Relaxed structures: RbInMo2O8

In RbInMo2O8, every Rb atom was replaced by K or Cs. Each began in the structure of RbInMo2O8, and the atoms and the lattice relaxed within its symmetry.

RbInMo2O8 (P-3m1), relaxed in HSE06 (VASP):
{"group": "P-3m1", "cell": {"a": 5.861, "c": 7.78}, "sites": [["In", "1b", 0, 0, 0.5], ["Mo", "2d", "1/3", "2/3", 0.2635], ["O", "2d", "1/3", "2/3", 0.044], ["O", "6i", 0.1677, 0.3354, 0.3341], ["Rb", "1a", 0, 0, 0]]}

RbInMo2O8 (P-3m1), relaxed in PBEsol (Quantum ESPRESSO):
{"group": "P-3m1", "cell": {"a": 5.843, "c": 7.565}, "sites": [["In", "1b", 0, 0, 0.5], ["Mo", "2d", "1/3", "2/3", 0.2553], ["O", "2d", "1/3", "2/3", 0.0276], ["O", "6i", 0.1662, 0.3323, 0.3283], ["Rb", "1a", 0, 0, 0]]}

KInMo2O8 (P-3m1), relaxed in PBEsol (Quantum ESPRESSO):
{"group": "P-3m1", "cell": {"a": 5.826, "c": 7.212}, "sites": [["In", "1b", 0, 0, 0.5], ["K", "1a", 0, 0, 0], ["Mo", "2d", "1/3", "2/3", 0.2413], ["O", "2d", "1/3", "2/3", 0.0026], ["O", "6i", 0.1657, 0.3313, 0.3182]]}

CsInMo2O8 (P-3m1), relaxed in HSE06 (VASP):
{"group": "P-3m1", "cell": {"a": 5.878, "c": 8.293}, "sites": [["Cs", "1a", 0, 0, 0], ["In", "1b", 0, 0, 0.5], ["Mo", "2d", "1/3", "2/3", 0.28], ["O", "2d", "1/3", "2/3", 0.0738], ["O", "6i", 0.1682, 0.3364, 0.3459]]}

CsInMo2O8 (P-3m1), relaxed in PBEsol (Quantum ESPRESSO):
{"group": "P-3m1", "cell": {"a": 5.863, "c": 8.0}, "sites": [["Cs", "1a", 0, 0, 0], ["In", "1b", 0, 0, 0.5], ["Mo", "2d", "1/3", "2/3", 0.271], ["O", "2d", "1/3", "2/3", 0.0555], ["O", "6i", 0.1666, 0.3332, 0.3392]]}

KInMo2O8 (P-3m1), held on the lattice of RbInMo2O8, relaxed in HSE06 (VASP):
{"group": "P-3m1", "cell": {"a": 5.861, "c": 7.781}, "sites": [["In", "1b", 0, 0, 0.5], ["K", "1a", 0, 0, 0], ["Mo", "2d", "1/3", "2/3", 0.2618], ["O", "2d", "1/3", "2/3", 0.0423], ["O", "6i", 0.1675, 0.3349, 0.3324]]}

KInMo2O8 (P-3m1), held on the lattice of RbInMo2O8, relaxed in PBEsol (Quantum ESPRESSO):
{"group": "P-3m1", "cell": {"a": 5.843, "c": 7.566}, "sites": [["In", "1b", 0, 0, 0.5], ["K", "1a", 0, 0, 0], ["Mo", "2d", "1/3", "2/3", 0.2534], ["O", "2d", "1/3", "2/3", 0.0258], ["O", "6i", 0.1658, 0.3316, 0.326]]}

KInMo2O8 (P-3m1), held on the lattice of RbInMo2O8, relaxed in r2SCAN (VASP):
{"group": "P-3m1", "cell": {"a": 5.862, "c": 7.58}, "sites": [["In", "1b", 0, 0, 0.5], ["K", "1a", 0, 0, 0], ["Mo", "2d", "1/3", "2/3", 0.2528], ["O", "2d", "1/3", "2/3", 0.0254], ["O", "6i", 0.1663, 0.3326, 0.326]]}
